Mg3BiH3 (Pm-3m)

This crystal was built from Mg3PH3 (Pm-3m; itself made from Mg3NF3 by substitution) by replacing P by N, then replacing N by Bi.

How was it computed?
Structure relaxed by PBEsol in the program VASP. Also run on that structure: the hybrid HSE06 (VASP). Relaxed separately: the machine-learned potential PET-MAD-S 1.6.

Computing times, on virtual CPUs of a shared server
Method | k-points | One run
PBEsol (VASP) | 6×6×6 | not given
TASK (GPAW) | 6×6×6 | 3.6 min on 6 CPUs
HSE06 (VASP) | 3×3×3 | not given
PET-MAD-S 1.6 | n/a | under 1 s on 1 CPU
One run is the wall time to compute the 7-atom cell from scratch, at fixed geometry with those k-points, plus any analysis of its bands, orbitals and charges, which differs between methods.

A machine-learned potential finds that this structure, once disturbed, distorts and gains at least 393 meV per atom. Spin-orbit coupling is left out of the properties listed below, though the crystal holds Bi.

Where are the atoms?
The crystal is cubic (Pm-3m). Its primitive cell in JSON:
{"lattice_angstrom": [[5.2846, 0.0, 0.0], [0.0, 5.2846, 0.0], [0.0, 0.0, 5.2846]], "species": ["H", "H", "H", "Mg", "Mg", "Mg", "Bi"], "fractional": [[0.0, 0.5, 0.0], [0.0, 0.0, 0.5], [0.5, 0.0, 0.0], [0.5, 0.0, 0.5], [0.5, 0.5, 0.0], [0.0, 0.5, 0.5], [0.5, 0.5, 0.5]]}

What does the calculation predict?
Property | Method and value
Band gap (eV) | PBEsol gives 1.03, HSE06 gives 1.75
Formation energy (eV/atom) | PBEsol gives 0.331, PET-MAD-S 1.6 gives 0.346
Volume per atom (Å³) | PBEsol gives 21.08, PET-MAD-S 1.6 gives 21.71
Bulk modulus (GPa) | PBEsol gives 37, PET-MAD-S 1.6 gives 40

In PBEsol the gap is indirect; the valence edge is mainly Bi p and H s; the conduction edge is mainly Mg s. TASK in the program GPAW disagrees on the band gap, giving 3.29 eV.

What is known of its stability?
At 0 K, PBEsol finds it unstable, with imaginary vibration at the zone centre (down to 438i cm⁻¹). In PBEsol it is unstable against its elements.